Crystal record: Mg2SnZnO4 (Cmmm)

This crystal was modelled from Mg3ZnO4 (Cmmm; itself made from MgO by substitution) by replacing 33.3% of the Mg by Sn in an ordered pattern.

How was it computed?
Structure relaxed by r2SCAN in the program VASP. Also run on that structure: the hybrid HSE06 (VASP). Relaxed separately: PBEsol (GPAW) and the machine-learned potential SevenNet-l3i5.

Computing times, on virtual CPUs of a shared server
Method | k-points | One run
r2SCAN (VASP) | 8×8×13 | not given
r2SCAN (GPAW) | 8×8×13 | 7 min on 8 CPUs
PBEsol (GPAW) | 8×8×13 | 3 min on 6 CPUs
r2SCAN+rVV10 (VASP) | 8×8×13 | not given
HSE06 (VASP) | 4×4×7 | not given
SevenNet-l3i5 | n/a | under 1 s on 1 CPU
One run is the wall time to compute the 8-atom cell from scratch, at fixed geometry with those k-points, plus any analysis of its bands, orbitals and charges, which differs between methods.

A machine-learned potential finds that this structure, once disturbed, distorts and gains at least 73 meV per atom. The HSE06 k-mesh misses a band edge, which was reached by a step of 0.37 eV along the r2SCAN bands.

What does the calculation predict?
Property | r2SCAN | HSE06 | PBEsol | SevenNet-l3i5
Band gap (eV) | 0.22 | 0.67 | 0.00 | n/a
Formation energy (eV/atom) | −1.891 | n/a | −1.769 | −1.702
Volume per atom (Å³) | 11.40 | n/a | 11.36 | 11.73
Bulk modulus (GPa) | n/a | n/a | n/a | 139

What is known of its stability?
At 0 K, SevenNet-l3i5 finds it unstable, with imaginary vibration in a supercell of 16 atoms (down to 145i cm⁻¹).

Where are the atoms?
The crystal is orthorhombic (Cmmm). Its primitive cell in extended XYZ format, in Å:
8
Lattice="3.207 -4.5302 0 3.207 4.5302 0 0 0 3.1389" pbc="T T T"
O 3.207 2.36 0
O 3.207 -2.36 0
O 1.392 0 1.569
O 5.022 0 1.569
Sn 3.207 0 0
Mg 1.603 2.265 1.569
Mg 1.603 -2.265 1.569
Zn 0 0 0

Mg has 6 O at 2.25 to 2.27 Å; Zn has 6 O at 2.10 to 2.17 Å; Sn has 6 O at 2.36 to 2.40 Å.